Tetragonal Ir2Ni2Cu2AlGa5 from first principles

This crystal was modelled from IrNiCuAl3 (Cmm2; itself made from NiAl by substitution) by replacing 83.3% of the Al by Ga in an ordered pattern.

How was it computed?
We optimised the atoms and lattice with plane-wave r2SCAN in VASP, keeping the symmetry. For comparison we relaxed it with the machine-learned potential SevenNet-0.

Computing times, on virtual CPUs of a shared Intel Xeon server
Method | k-points | One run
r2SCAN (VASP) | 7×7×7 | not given
r2SCAN (GPAW) | 7×7×7 | 16 min on 8 CPUs
SevenNet-0 | n/a | 1.2 s on 1 CPU
One run is the wall time to compute the 12-atom cell from scratch, at fixed geometry with those k-points, plus any analysis of its bands, orbitals and charges, which differs between methods.

The properties listed below are for a state with no moment on Ni. The density of states is a broadened average over interpolated bands, and can be 20% or more from the value at the Fermi level itself.

What does the calculation predict?
Property | r2SCAN | SevenNet-0
Formation energy (eV/atom) | −0.318 | −0.331
Volume per atom (Å³) | 12.97 | 13.60
Density of states within 0.4 eV of E_F (states/eV per atom) | 0.29 | n/a

It has no band gap in r2SCAN.

What is known of its stability?
At 0 K, SevenNet-0 finds it unstable, with imaginary vibration at the zone centre (down to 36i cm⁻¹). Its r2SCAN energy of mixing from IrNiCuAl3 and IrNiCuGa3 in the P4mm structure is +21 meV/atom.

Where are the atoms?
The crystal is tetragonal, I4mm (No. 107), with a = 4.236 Å, c = 17.351 Å. Its sites are Ga 2a (0, 0, 0.0076), 2a (0, 0, 0.5082), 2a (0, 0, 0.3305), 2a (0, 0, 0.8290), 2a (0, 0, 0.1631); Al 2a (0, 0, 0.6626); Ni 4b (0, 1/2, 0.0863); Cu 4b (0, 1/2, 0.2451); Ir 4b (0, 1/2, 0.4181).